Relaxed structures: Tl2CdZnF6

Hydrostatic pressure was applied to Tl2CdZnF6. The atoms and the lattice relaxed at each pressure.

Tl2CdZnF6 (P4/mmm), relaxed in PBEsol+U (VASP):
{"group": "P4/mmm", "cell": {"a": 4.284, "c": 8.385}, "sites": [["Cd", "1c", 0.5, 0.5, 0], ["F", "2e", 0, 0.5, 0.5], ["F", "2f", 0, 0.5, 0], ["F", "2h", 0.5, 0.5, 0.2736], ["Tl", "2g", 0, 0, 0.2662], ["Zn", "1d", 0.5, 0.5, 0.5]]}

Tl2CdZnF6 (P4/mmm), relaxed in SCAN+rVV10 (VASP):
{"group": "P4/mmm", "cell": {"a": 4.281, "c": 8.416}, "sites": [["Cd", "1c", 0.5, 0.5, 0], ["F", "2e", 0, 0.5, 0.5], ["F", "2f", 0, 0.5, 0], ["F", "2h", 0.5, 0.5, 0.27], ["Tl", "2g", 0, 0, 0.2632], ["Zn", "1d", 0.5, 0.5, 0.5]]}

Tl2CdZnF6 (P4/mmm), at 2 GPa, relaxed in r2SCAN (our DFT code):
{"group": "P4/mmm", "cell": {"a": 4.264, "c": 8.385}, "sites": [["Cd", "1c", 0.5, 0.5, 0], ["F", "2e", 0, 0.5, 0.5], ["F", "2f", 0, 0.5, 0], ["F", "2h", 0.5, 0.5, 0.2695], ["Tl", "2g", 0, 0, 0.2625], ["Zn", "1d", 0.5, 0.5, 0.5]]}

Tl2CdZnF6 (P4/mmm), at 2 GPa, relaxed in PBEsol (our DFT code):
{"group": "P4/mmm", "cell": {"a": 4.254, "c": 8.372}, "sites": [["Cd", "1c", 0.5, 0.5, 0], ["F", "2e", 0, 0.5, 0.5], ["F", "2f", 0, 0.5, 0], ["F", "2h", 0.5, 0.5, 0.2692], ["Tl", "2g", 0, 0, 0.2633], ["Zn", "1d", 0.5, 0.5, 0.5]]}

Tl2CdZnF6 (P4/mmm), at 2 GPa, relaxed in PBEsol+U (VASP):
{"group": "P4/mmm", "cell": {"a": 4.248, "c": 8.31}, "sites": [["Cd", "1c", 0.5, 0.5, 0], ["F", "2e", 0, 0.5, 0.5], ["F", "2f", 0, 0.5, 0], ["F", "2h", 0.5, 0.5, 0.2728], ["Tl", "2g", 0, 0, 0.2647], ["Zn", "1d", 0.5, 0.5, 0.5]]}

Tl2CdZnF6 (P4/mmm), at 2 GPa, relaxed in SCAN+rVV10 (VASP):
{"group": "P4/mmm", "cell": {"a": 4.242, "c": 8.347}, "sites": [["Cd", "1c", 0.5, 0.5, 0], ["F", "2e", 0, 0.5, 0.5], ["F", "2f", 0, 0.5, 0], ["F", "2h", 0.5, 0.5, 0.2693], ["Tl", "2g", 0, 0, 0.2622], ["Zn", "1d", 0.5, 0.5, 0.5]]}

Tl2CdZnF6 (P4/mmm), at 2 GPa, relaxed in LDA (SIESTA):
{"group": "P4/mmm", "cell": {"a": 4.174, "c": 8.225}, "sites": [["Cd", "1c", 0.5, 0.5, 0], ["F", "2e", 0, 0.5, 0.5], ["F", "2f", 0, 0.5, 0], ["F", "2h", 0.5, 0.5, 0.268], ["Tl", "2g", 0, 0, 0.2629], ["Zn", "1d", 0.5, 0.5, 0.5]]}

Tl2CdZnF6 (P4/mmm), at 4 GPa, relaxed in r2SCAN (our DFT code):
{"group": "P4/mmm", "cell": {"a": 4.232, "c": 8.324}, "sites": [["Cd", "1c", 0.5, 0.5, 0], ["F", "2e", 0, 0.5, 0.5], ["F", "2f", 0, 0.5, 0], ["F", "2h", 0.5, 0.5, 0.2689], ["Tl", "2g", 0, 0, 0.2616], ["Zn", "1d", 0.5, 0.5, 0.5]]}

Tl2CdZnF6 (P4/mmm), at 4 GPa, relaxed in PBEsol (our DFT code):
{"group": "P4/mmm", "cell": {"a": 4.221, "c": 8.308}, "sites": [["Cd", "1c", 0.5, 0.5, 0], ["F", "2e", 0, 0.5, 0.5], ["F", "2f", 0, 0.5, 0], ["F", "2h", 0.5, 0.5, 0.2685], ["Tl", "2g", 0, 0, 0.2622], ["Zn", "1d", 0.5, 0.5, 0.5]]}

Tl2CdZnF6 (P4/mmm), at 4 GPa, relaxed in PBEsol+U (VASP):
{"group": "P4/mmm", "cell": {"a": 4.215, "c": 8.246}, "sites": [["Cd", "1c", 0.5, 0.5, 0], ["F", "2e", 0, 0.5, 0.5], ["F", "2f", 0, 0.5, 0], ["F", "2h", 0.5, 0.5, 0.2722], ["Tl", "2g", 0, 0, 0.2636], ["Zn", "1d", 0.5, 0.5, 0.5]]}

Tl2CdZnF6 (P4/mmm), at 4 GPa, relaxed in SCAN+rVV10 (VASP):
{"group": "P4/mmm", "cell": {"a": 4.216, "c": 8.286}, "sites": [["Cd", "1c", 0.5, 0.5, 0], ["F", "2e", 0, 0.5, 0.5], ["F", "2f", 0, 0.5, 0], ["F", "2h", 0.5, 0.5, 0.2688], ["Tl", "2g", 0, 0, 0.2613], ["Zn", "1d", 0.5, 0.5, 0.5]]}

Tl2CdZnF6 (P4/mmm), at 4 GPa, relaxed in LDA (SIESTA):
{"group": "P4/mmm", "cell": {"a": 4.149, "c": 8.176}, "sites": [["Cd", "1c", 0.5, 0.5, 0], ["F", "2e", 0, 0.5, 0.5], ["F", "2f", 0, 0.5, 0], ["F", "2h", 0.5, 0.5, 0.2676], ["Tl", "2g", 0, 0, 0.262], ["Zn", "1d", 0.5, 0.5, 0.5]]}

Tl2CdZnF6 (P4/mmm), at 6 GPa, relaxed in r2SCAN (our DFT code):
{"group": "P4/mmm", "cell": {"a": 4.203, "c": 8.269}, "sites": [["Cd", "1c", 0.5, 0.5, 0], ["F", "2e", 0, 0.5, 0.5], ["F", "2f", 0, 0.5, 0], ["F", "2h", 0.5, 0.5, 0.2685], ["Tl", "2g", 0, 0, 0.2609], ["Zn", "1d", 0.5, 0.5, 0.5]]}

Tl2CdZnF6 (P4/mmm), at 6 GPa, relaxed in PBEsol (our DFT code):
{"group": "P4/mmm", "cell": {"a": 4.192, "c": 8.251}, "sites": [["Cd", "1c", 0.5, 0.5, 0], ["F", "2e", 0, 0.5, 0.5], ["F", "2f", 0, 0.5, 0], ["F", "2h", 0.5, 0.5, 0.2681], ["Tl", "2g", 0, 0, 0.2614], ["Zn", "1d", 0.5, 0.5, 0.5]]}

Tl2CdZnF6 (P4/mmm), at 6 GPa, relaxed in PBEsol+U (VASP):
{"group": "P4/mmm", "cell": {"a": 4.187, "c": 8.19}, "sites": [["Cd", "1c", 0.5, 0.5, 0], ["F", "2e", 0, 0.5, 0.5], ["F", "2f", 0, 0.5, 0], ["F", "2h", 0.5, 0.5, 0.2717], ["Tl", "2g", 0, 0, 0.2628], ["Zn", "1d", 0.5, 0.5, 0.5]]}

Tl2CdZnF6 (P4/mmm), at 6 GPa, relaxed in SCAN+rVV10 (VASP):
{"group": "P4/mmm", "cell": {"a": 4.19, "c": 8.235}, "sites": [["Cd", "1c", 0.5, 0.5, 0], ["F", "2e", 0, 0.5, 0.5], ["F", "2f", 0, 0.5, 0], ["F", "2h", 0.5, 0.5, 0.2684], ["Tl", "2g", 0, 0, 0.2607], ["Zn", "1d", 0.5, 0.5, 0.5]]}

Tl2CdZnF6 (P4/mmm), at 6 GPa, relaxed in LDA (SIESTA):
{"group": "P4/mmm", "cell": {"a": 4.125, "c": 8.131}, "sites": [["Cd", "1c", 0.5, 0.5, 0], ["F", "2e", 0, 0.5, 0.5], ["F", "2f", 0, 0.5, 0], ["F", "2h", 0.5, 0.5, 0.2673], ["Tl", "2g", 0, 0, 0.2613], ["Zn", "1d", 0.5, 0.5, 0.5]]}

Tl2CdZnF6 (P4/mmm), at 8 GPa, relaxed in r2SCAN (our DFT code):
{"group": "P4/mmm", "cell": {"a": 4.177, "c": 8.219}, "sites": [["Cd", "1c", 0.5, 0.5, 0], ["F", "2e", 0, 0.5, 0.5], ["F", "2f", 0, 0.5, 0], ["F", "2h", 0.5, 0.5, 0.2681], ["Tl", "2g", 0, 0, 0.2603], ["Zn", "1d", 0.5, 0.5, 0.5]]}

Tl2CdZnF6 (P4/mmm), at 8 GPa, relaxed in PBEsol (our DFT code):
{"group": "P4/mmm", "cell": {"a": 4.165, "c": 8.2}, "sites": [["Cd", "1c", 0.5, 0.5, 0], ["F", "2e", 0, 0.5, 0.5], ["F", "2f", 0, 0.5, 0], ["F", "2h", 0.5, 0.5, 0.2677], ["Tl", "2g", 0, 0, 0.2607], ["Zn", "1d", 0.5, 0.5, 0.5]]}

Tl2CdZnF6 (P4/mmm), at 8 GPa, relaxed in PBEsol+U (VASP):
{"group": "P4/mmm", "cell": {"a": 4.16, "c": 8.139}, "sites": [["Cd", "1c", 0.5, 0.5, 0], ["F", "2e", 0, 0.5, 0.5], ["F", "2f", 0, 0.5, 0], ["F", "2h", 0.5, 0.5, 0.2714], ["Tl", "2g", 0, 0, 0.2621], ["Zn", "1d", 0.5, 0.5, 0.5]]}

Tl2CdZnF6 (P4/mmm), at 8 GPa, relaxed in SCAN+rVV10 (VASP):
{"group": "P4/mmm", "cell": {"a": 4.165, "c": 8.192}, "sites": [["Cd", "1c", 0.5, 0.5, 0], ["F", "2e", 0, 0.5, 0.5], ["F", "2f", 0, 0.5, 0], ["F", "2h", 0.5, 0.5, 0.2682], ["Tl", "2g", 0, 0, 0.2602], ["Zn", "1d", 0.5, 0.5, 0.5]]}

Tl2CdZnF6 (P4/mmm), at 8 GPa, relaxed in LDA (SIESTA):
{"group": "P4/mmm", "cell": {"a": 4.104, "c": 8.089}, "sites": [["Cd", "1c", 0.5, 0.5, 0], ["F", "2e", 0, 0.5, 0.5], ["F", "2f", 0, 0.5, 0], ["F", "2h", 0.5, 0.5, 0.267], ["Tl", "2g", 0, 0, 0.2607], ["Zn", "1d", 0.5, 0.5, 0.5]]}
